Relaxed structures: Hf3SSe3Te2

Sheets with different numbers of (001) layers were taken from layered Hf3SSe3Te2, stacked as in the bulk. Indices refer to the conventional cell of the ordered crystal (Cm). Each sheet stands free in vacuum, and its atoms and in-plane lattice relaxed.

A sheet of Hf3SSe3Te2 (Cm), 1 layer, relaxed in PBE+D3(BJ) (GPAW):
9
Lattice="9.9778 0.0062 0 -0.6959 3.6548 0 0 0 16.7625" pbc="T T F"
Te 8.575 1.633 6.46
Se 4.942 2.835 6.733
S 2.152 0.41 7.014
Hf 0.027 0.005 8.349
Hf 6.372 1.213 8.332
Hf 2.882 2.442 8.347
Se 7.132 3.252 9.864
Se 4.32 0.823 9.955
Te 0.726 2.032 10.263

A sheet of Hf3SSe3Te2 (Cm), 2 layers, relaxed in PBE+D3(BJ) (GPAW):
18
Lattice="9.9532 0.0039 0 -0.695 3.6502 0 0 0 23.1097" pbc="T T F"
Te 8.541 1.626 6.454
Se 4.921 2.828 6.712
S 2.135 0.406 6.994
Hf 0.016 0.003 8.347
Hf 6.337 1.207 8.32
Hf 2.864 2.437 8.325
Se 4.291 0.817 9.945
Se 7.092 3.242 9.855
Te 0.724 2.029 10.243
Te 8.218 1.565 12.854
Se 4.606 2.768 13.081
S 1.802 0.343 13.354
Hf 6.016 1.146 14.699
Hf 2.542 2.375 14.683
Hf 8.95 3.595 14.723
Se 6.77 3.18 16.238
Se 3.959 0.754 16.304
Te 0.406 1.969 16.628
